Crystal record: LiNaNb2O6 (Pmm2)

This crystal was built from KNaNb2O6 (Pm) by replacing K by Li.

How was it computed?
We optimised the atoms and lattice with plane-wave r2SCAN in our DFT code, keeping the symmetry. We then ran the hybrid HSE06 (our DFT code) on the result. For comparison we relaxed it with PBEsol (our DFT code).

Computing times, on virtual CPUs of a shared AMD EPYC server
Method | k-points | One run
r2SCAN (our DFT code) | 6×6×3 | 48 s on 1 CPU
PBEsol (our DFT code) | 6×6×3 | 24 s on 1 CPU
r2SCAN (our DFT code, second run) | 6×6×3 | 24 s on 1 CPU
TPSSh (VASP) | 3×4×2 | not given
HSE06 (our DFT code) | 3×4×2 | 41 s on 1 CPU
One run is the wall time to compute the 10-atom cell from scratch, at fixed geometry with those k-points, plus any analysis of its bands, orbitals and charges, which differs between methods.

An atom moved by 1.1 Å as the cell relaxed, so its bonds may not be those that it was built with.

What does the calculation predict?
Property | r2SCAN | HSE06 | PBEsol
Band gap (eV) | 2.38 | 3.34 | 1.82
Formation energy (eV/atom) | −2.722 | n/a | −2.554
Volume per atom (Å³) | 12.55 | n/a | 12.43
Mean static permittivity | 55.9 | n/a | 72.8

In r2SCAN the gap is indirect; the valence edge is mainly O p; the conduction edge is mainly Nb d.

What is known of its stability?
At 0 K, r2SCAN finds no imaginary vibration at the zone centre, though the machine-learned potential MACE-MPA-0 finds a vibration that is very soft or unstable.

Where are the atoms?
The crystal is orthorhombic (Pmm2). Its primitive cell in JSON:
{"lattice_angstrom": [[4.1014, 0.0, 0.0115], [0.0, 3.9068, 0.0], [-0.0216, 0.0, 7.8296]], "species": ["O", "O", "O", "O", "O", "O", "Na", "Li", "Nb", "Nb"], "fractional": [[0.5738, 0.0, 0.7528], [0.5739, 0.0, 0.2361], [0.5695, 0.5, 0.4944], [0.5797, 0.5, 0.9944], [0.0593, 0.5, 0.2573], [0.0593, 0.5, 0.7316], [0.9577, 0.0, 0.4944], [0.7307, 0.0, 0.9944], [0.4983, 0.5, 0.2462], [0.4983, 0.5, 0.7427]]}